Relaxed structures: ScAgZrSe4

In ScAgZrSe4, every Zr atom was replaced by Ti or Hf. Each began in the structure of ScAgZrSe4, and the atoms and the lattice relaxed within its symmetry.

ScAgZrSe4 (Imma), relaxed in PBEsol (GPAW):
{"group": "Imma", "cell": {"a": 7.806, "b": 7.876, "c": 11.093}, "sites": [["Ag", "4e", 0, 0.25, 0.6218], ["Sc", "4a", 0, 0, 0], ["Se", "8h", 0, 0.0155, 0.2438], ["Se", "8i", 0.2328, 0.25, 0.01], ["Zr", "4c", 0.25, 0.25, 0.25]]}

ScAgTiSe4 (Imma), relaxed in PBEsol (GPAW):
{"group": "Imma", "cell": {"a": 7.531, "b": 7.827, "c": 10.906}, "sites": [["Ag", "4e", 0, 0.25, 0.6307], ["Sc", "4a", 0, 0, 0], ["Se", "8h", 0, 0.0258, 0.2464], ["Se", "8i", 0.2391, 0.25, 0.017], ["Ti", "4c", 0.25, 0.25, 0.25]]}

ScAgTiSe4 (Imma), held on the lattice of ScAgZrSe4, relaxed in r2SCAN (VASP):
{"group": "Imma", "cell": {"a": 7.923, "b": 7.961, "c": 11.237}, "sites": [["Ag", "4e", 0, 0.25, 0.6226], ["Sc", "4a", 0, 0, 0], ["Se", "8h", 0, 0.0291, 0.2459], ["Se", "8i", 0.2345, 0.25, 0.0197], ["Ti", "4c", 0.25, 0.25, 0.25]]}

ScAgTiSe4 (Imma), held on the lattice of ScAgZrSe4, relaxed in PBEsol (GPAW):
{"group": "Imma", "cell": {"a": 7.806, "b": 7.876, "c": 11.093}, "sites": [["Ag", "4e", 0, 0.25, 0.6241], ["Sc", "4a", 0, 0, 0], ["Se", "8h", 0, 0.0276, 0.2465], ["Se", "8i", 0.2361, 0.25, 0.0185], ["Ti", "4c", 0.25, 0.25, 0.25]]}
